Relaxed structures: La4Sb3Bi

In La4Sb3Bi, a fraction x of the La atoms was replaced by Y. Every composition used one cell of 8 atoms with 4 of these sites, and the atoms and the lattice relaxed.

La4Sb3Bi (I4/mmm), relaxed in PBEsol (VASP):
{"group": "I4/mmm", "cell": {"a": 6.477, "c": 12.953}, "sites": [["Bi", "2a", 0, 0, 0], ["La", "4c", 0, 0.5, 0], ["La", "4e", 0, 0, 0.2522], ["Sb", "2b", 0, 0, 0.5], ["Sb", "4d", 0, 0.5, 0.25]]}

La3YSb3Bi (Immm), relaxed in PBEsol (VASP):
{"group": "Immm", "cell": {"a": 6.402, "b": 6.407, "c": 12.789}, "sites": [["Bi", "2a", 0, 0, 0], ["La", "2d", 0, 0.5, 0], ["La", "4i", 0, 0, 0.2522], ["Sb", "2c", 0, 0, 0.5], ["Sb", "4j", 0, 0.5, 0.2551], ["Y", "2b", 0, 0.5, 0.5]]}

La2Y2Sb3Bi (I4/mmm), relaxed in PBEsol (VASP):
{"group": "I4/mmm", "cell": {"a": 6.33, "c": 12.624}, "sites": [["Bi", "2a", 0, 0, 0], ["La", "4c", 0, 0.5, 0], ["Sb", "2b", 0, 0, 0.5], ["Sb", "4d", 0, 0.5, 0.25], ["Y", "4e", 0, 0, 0.2528]]}

LaY3Sb3Bi (Immm), relaxed in PBEsol (VASP):
{"group": "Immm", "cell": {"a": 6.242, "b": 6.247, "c": 12.451}, "sites": [["Bi", "2a", 0, 0, 0], ["La", "2d", 0, 0.5, 0], ["Sb", "2c", 0, 0, 0.5], ["Sb", "4j", 0, 0.5, 0.2546], ["Y", "2b", 0, 0.5, 0.5], ["Y", "4i", 0, 0, 0.2527]]}

Y4Sb3Bi (I4/mmm), relaxed in PBEsol (VASP):
{"group": "I4/mmm", "cell": {"a": 6.149, "c": 12.298}, "sites": [["Bi", "2a", 0, 0, 0], ["Sb", "2b", 0, 0, 0.5], ["Sb", "4d", 0, 0.5, 0.25], ["Y", "4c", 0, 0.5, 0], ["Y", "4e", 0, 0, 0.2526]]}
